Crystal record: Y2Cu3Ga (Cm)

Y2Cu3Ga was modelled from Y2Cu3Zn (Cm) by replacing Zn by Ga.

How was it computed?
r2SCAN: meta-GGA DFT, gave the structure
PBEsol: plane-wave DFT, relaxed for itself

Computing times, on virtual CPUs of a shared AMD EPYC server
Method | k-points | One run
r2SCAN | 11×11×8 | 4 min on 1 CPU
PBEsol | 11×11×8 | 2.6 min on 1 CPU
HSE06 | 9×9×7 | 90 s on 8 CPUs
One run is the wall time to compute the 6-atom cell from scratch, at fixed geometry with those k-points, plus any analysis of its bands, orbitals and charges, which differs between methods.

The plasma energy is the unscreened one, from the bands' slopes on the Fermi surface, which was sampled on a fine grid of its own, and not on the k-mesh. It is not the plasmon's energy, which is shifted by transitions between bands. Among metals that have been measured, Drude fits to optical data mostly come within 10% of such values for simple and noble metals. They are up to about 40% lower for transition metals and their compounds, and lower still for strongly correlated ones. The mean over directions is a root mean square. The resistivity is only the part that phonons cause in a perfect, ordered crystal, by the Boltzmann equation with harmonic phonons and no thermal expansion. In tests, half of 74 compounds measured 1.1 to 2 times r2SCAN's value, or 1.2 to 2.1 times PBEsol's, in part from their defects. A quarter measured more, carbides often several times as much, and a few about a third less than was computed. The mean over directions is the inverse of the mean conductivity, and is near a polycrystal's value.

Where are the atoms?
Monoclinic, Cm (No. 8), with a = 9.881 Å, b = 4.292 Å, c = 6.960 Å, β = 132.1°
Cu 2a (0.619, 0, 0.819), 2a (0.619, 0, 0.420), 2a (0.292, 0, 0.989)
Ga 2a (0.286, 0, 0.594)
Y 2a (0.997, 0, 0.000), 2a (0.911, 0, 0.411)

What does the calculation predict?
Method | Formation energy (eV/atom) | Volume per atom (Å³) | Resistivity from phonons at 300 K (mean over directions), in μΩ cm | Drude plasma energy (mean over directions), in eV
r2SCAN | −0.407 | 18.25 | 52.6 | 3.48
PBEsol | −0.389 | 17.69 | 48.7 | 3.48

It has no band gap in r2SCAN. It has none in HSE06 either.

What is known of its stability?
At 0 K, r2SCAN finds no imaginary vibration in a supercell of 192 atoms.